Crystal record: La4Zn3Ga (R-3m)

The starting structure is a calculated one from the Alexandria database (agm005945947).

How was it computed?
We optimised the atoms and lattice with plane-wave r2SCAN in our DFT code, keeping the symmetry. We then ran the hybrid HSE06 (our DFT code) on the result. For comparison we relaxed it with PBEsol (our DFT code).

Computing times, on virtual CPUs of a shared AMD EPYC server
Method | k-points | One run
r2SCAN (our DFT code) | 9×9×9 | 72 s on 2 CPUs
r2SCAN (VASP) | 9×9×9 | not given
PBEsol (our DFT code) | 9×9×9 | 77 s on 1 CPU
r2SCAN+SOC (our DFT code) | 9×9×9 | 2.1 min on 4 CPUs
HSE06 (our DFT code) | 9×9×9 | 64 s on 16 CPUs
HISS (our DFT code) | 9×9×9 | 68 s on 16 CPUs
One run is the wall time to compute the 8-atom cell from scratch, at fixed geometry with those k-points, plus any analysis of its bands, orbitals and charges, which differs between methods.

HSE06 tends to make a metal's bands too wide and its moments too large, so a GGA is often nearer to measurement. The density of states is a broadened average over interpolated bands, and can be 20% or more from the value at the Fermi level itself.

What does the calculation predict?
Property | Method and value
Formation energy (eV/atom) | r2SCAN gives −0.405, PBEsol gives −0.351
Volume per atom (Å³) | r2SCAN gives 26.54, PBEsol gives 25.19
Bulk modulus (GPa) | PBEsol gives 54
Density of states at E_F (states/eV per atom) | r2SCAN gives 1.05, HSE06 gives 0.88, PBEsol gives 1.01
Shear modulus (GPa) | PBEsol gives 27
Debye temperature from elasticity (K) | PBEsol gives 227

It has no band gap in r2SCAN. It has none in HSE06 or HISS either.

What is known of its stability?
At 0 K, PBEsol finds no imaginary vibration at the zone centre, though the machine-learned potential PET-OMat-S finds it unstable, with imaginary vibration in a supercell of 32 atoms (down to 26i cm⁻¹).

Where are the atoms?
The crystal is trigonal (R-3m). Its primitive cell in JSON:
{"lattice_angstrom": [[5.3123, 0.0, 0.0], [-2.6562, -4.6006, 0.0], [0.0, 3.0671, -8.6867]], "species": ["Zn", "Zn", "Zn", "Ga", "La", "La", "La", "La"], "fractional": [[0.0, 0.0, 0.0], [0.7485, 0.4971, 0.2456], [0.2515, 0.5029, 0.7544], [0.5, 0.0, 0.5], [0.8751, 0.7503, 0.6254], [0.1249, 0.2497, 0.3746], [0.6251, 0.2502, 0.8754], [0.3749, 0.7498, 0.1246]]}